Computed properties of LaAgCu (C2/m)

The starting structure is a calculated one from the Alexandria database (agm001027205).

How was it computed?
The geometry is from r2SCAN (our DFT code, 500 eV cutoff) under symmetry constraints. Single-point runs followed with the hybrid HSE06 (our DFT code). Values from PBEsol (our DFT code) and the machine-learned potential PET-OMAD-S follow a separate relaxation.

Computing times, on virtual CPUs of a shared AMD EPYC server
Method | k-points | One run
r2SCAN (our DFT code) | 10×10×7 | 2.7 min on 1 CPU
r2SCAN (VASP) | 10×10×7 | not given
PBEsol (our DFT code) | 10×10×7 | 86 s on 1 CPU
r2SCAN+SOC (our DFT code) | 10×10×7 | 92 s on 4 CPUs
HSE06 (our DFT code) | 10×10×7 | 58 s on 12 CPUs
HSEsol (our DFT code) | 10×10×7 | 67 s on 12 CPUs
PET-OMAD-S | n/a | under 1 s on 1 CPU
One run is the wall time to compute the 6-atom cell from scratch, at fixed geometry with those k-points, plus any analysis of its bands, orbitals and charges, which differs between methods.

HSE06 tends to make a metal's bands too wide and its moments too large, so a GGA is often nearer to measurement. The density of states is a broadened average over interpolated bands, and can be 20% or more from the value at the Fermi level itself.

What does the calculation predict?
Property | Method and value
Formation energy (eV/atom) | r2SCAN gives −0.229, PBEsol gives −0.214, PET-OMAD-S gives −0.234
Volume per atom (Å³) | r2SCAN gives 22.01, PBEsol gives 21.06, PET-OMAD-S gives 20.91
Bulk modulus (GPa) | PBEsol gives 74, PET-OMAD-S gives 78
Density of states at E_F (states/eV per atom) | r2SCAN gives 0.64, HSE06 gives 0.55, PBEsol gives 0.70
Shear modulus (GPa) | PBEsol gives 17, PET-OMAD-S gives 28
Debye temperature from elasticity (K) | PBEsol gives 175, PET-OMAD-S gives 223
Highest phonon at Γ (cm⁻¹) | PBEsol gives 182, PET-OMAD-S gives 219

It has no band gap in r2SCAN. It has none in HSE06 or HSEsol either.

What is known of its stability?
At 0 K, PBEsol finds no imaginary vibration at the zone centre.

Where are the atoms?
The crystal is monoclinic (C2/m). Its primitive cell in extended XYZ format, in Å:
6
Lattice="5.1358 -2.1552 -0.0261 5.1358 2.1552 -0.0261 -4.2933 0 5.9883" pbc="T T T"
Cu 2.311 0 1.913
Cu 3.668 0 4.023
Ag -0.637 0 5.422
Ag 6.615 0 0.514
La -0.703 0 1.778
La 6.682 0 4.158